Relaxed structures: PbGe3S2Se2

In PbGe3S2Se2, every Pb atom was replaced by Mn or Pt. Each began in the structure of PbGe3S2Se2, and the atoms and the lattice relaxed within its symmetry.

PbGe3S2Se2 (Imm2), unstable to distortion according to a learned potential, relaxed in PBE (Quantum ESPRESSO):
{"group": "Imm2", "cell": {"a": 5.695, "b": 5.735, "c": 11.755}, "sites": [["Ge", "2a", 0, 0, 0.4789], ["Ge", "2a", 0, 0, 0.9894], ["Ge", "2b", 0, 0.5, 0.254], ["Pb", "2b", 0, 0.5, 0.7267], ["S", "2a", 0, 0, 0.2734], ["S", "2b", 0, 0.5, 0.4874], ["Se", "2a", 0, 0, 0.7723], ["Se", "2b", 0, 0.5, 0.0178]]}

PtGe3S2Se2 (Imm2), unstable to distortion according to a learned potential, relaxed in PBE (Quantum ESPRESSO):
{"group": "Imm2", "cell": {"a": 5.421, "b": 5.463, "c": 10.745}, "sites": [["Ge", "2a", 0, 0, 0.503], ["Ge", "2a", 0, 0, 0.9889], ["Ge", "2b", 0, 0.5, 0.2428], ["Pt", "2b", 0, 0.5, 0.7561], ["S", "2a", 0, 0, 0.7535], ["S", "2b", 0, 0.5, 0.9839], ["Se", "2a", 0, 0, 0.2535], ["Se", "2b", 0, 0.5, 0.5183]]}
